Relaxed structures: PdO2F2

In PdO2F2, every Pd atom was replaced by Ni or Pt. Each began in the structure of PdO2F2, and the atoms and the lattice relaxed within its symmetry.

PdO2F2 (P-1), relaxed in vdW-DF-cx (VASP):
{"group": "P-1", "cell": {"a": 4.905, "b": 5.421, "c": 5.661, "alpha": 69.21, "beta": 87.47, "gamma": 69.29}, "sites": [["F", "2i", 0.2147, 0.0465, 0.8665], ["F", "2i", 0.2464, 0.4374, 0.1337], ["O", "2i", 0.1797, 0.6854, 0.5729], ["O", "2i", 0.2977, 0.858, 0.427], ["Pd", "2i", 0.0172, 0.1874, 0.156]]}

NiO2F2 (P-1), relaxed in rVV10 (our DFT code):
{"group": "P-1", "cell": {"a": 4.769, "b": 5.009, "c": 5.407, "alpha": 70.28, "beta": 88.65, "gamma": 70.5}, "sites": [["F", "2i", 0.2117, 0.0419, 0.871], ["F", "2i", 0.2402, 0.4382, 0.131], ["Ni", "2i", 0.0142, 0.1899, 0.1518], ["O", "2i", 0.1845, 0.6795, 0.582], ["O", "2i", 0.2918, 0.8679, 0.4218]]}

PtO2F2 (P-1), relaxed in rVV10 (our DFT code):
{"group": "P-1", "cell": {"a": 4.742, "b": 5.63, "c": 5.771, "alpha": 68.77, "beta": 86.89, "gamma": 67.78}, "sites": [["F", "2i", 0.2229, 0.0413, 0.8659], ["F", "2i", 0.2577, 0.4313, 0.1345], ["O", "2i", 0.1818, 0.6829, 0.5715], ["O", "2i", 0.3171, 0.847, 0.4263], ["Pt", "2i", 0.0206, 0.1848, 0.1598]]}

PtO2F2 (P-1), relaxed in vdW-DF-cx (VASP):
{"group": "P-1", "cell": {"a": 4.913, "b": 5.546, "c": 5.681, "alpha": 68.58, "beta": 87.09, "gamma": 68.75}, "sites": [["F", "2i", 0.2142, 0.0426, 0.8673], ["F", "2i", 0.2471, 0.4344, 0.1333], ["O", "2i", 0.1746, 0.6833, 0.5739], ["O", "2i", 0.3017, 0.8544, 0.425], ["Pt", "2i", 0.0192, 0.1857, 0.1586]]}

NiO2F2 (P-1), held on the lattice of PdO2F2, spin-polarized, relaxed in r2SCAN+rVV10 (our DFT code):
{"group": "P-1", "cell": {"a": 4.662, "b": 5.379, "c": 5.634, "alpha": 69.39, "beta": 87.46, "gamma": 68.46}, "sites": [["F", "2i", 0.2102, 0.037, 0.8706], ["F", "2i", 0.2377, 0.4315, 0.1312], ["Ni", "2i", 0.0117, 0.1991, 0.1251], ["O", "2i", 0.2086, 0.6892, 0.5819], ["O", "2i", 0.3059, 0.8544, 0.421]]}

NiO2F2 (P-1), held on the lattice of PdO2F2, spin-polarized, relaxed in rVV10 (our DFT code):
{"group": "P-1", "cell": {"a": 4.724, "b": 5.51, "c": 5.762, "alpha": 69.37, "beta": 87.18, "gamma": 68.22}, "sites": [["F", "2i", 0.2062, 0.0311, 0.8746], ["F", "2i", 0.2312, 0.4263, 0.1279], ["Ni", "2i", 0.0097, 0.1916, 0.1428], ["O", "2i", 0.1918, 0.7042, 0.5808], ["O", "2i", 0.2917, 0.8738, 0.4209]]}
